Relaxed structures: FePdPt2

In FePdPt2, every Pt atom was replaced by Mn or Co. Each began in the structure of FePdPt2, and the atoms and the lattice relaxed within its symmetry.

FePdPt2 (I4/mmm), spin-polarized, relaxed in PBEsol (VASP):
{"group": "I4/mmm", "cell": {"a": 3.85, "c": 7.645}, "sites": [["Fe", "2a", 0, 0, 0], ["Pd", "2b", 0, 0, 0.5], ["Pt", "4d", 0, 0.5, 0.25]]}

FePdCo2 (I4/mmm), spin-polarized, relaxed in PBEsol (VASP):
{"group": "I4/mmm", "cell": {"a": 3.612, "c": 7.23}, "sites": [["Co", "4d", 0, 0.5, 0.25], ["Fe", "2a", 0, 0, 0], ["Pd", "2b", 0, 0, 0.5]]}

FePdCo2 (I4/mmm), held on the lattice of FePdPt2, spin-polarized, relaxed in PBEsol (VASP):
{"group": "I4/mmm", "cell": {"a": 3.85, "c": 7.645}, "sites": [["Co", "4d", 0, 0.5, 0.25], ["Fe", "2a", 0, 0, 0], ["Pd", "2b", 0, 0, 0.5]]}
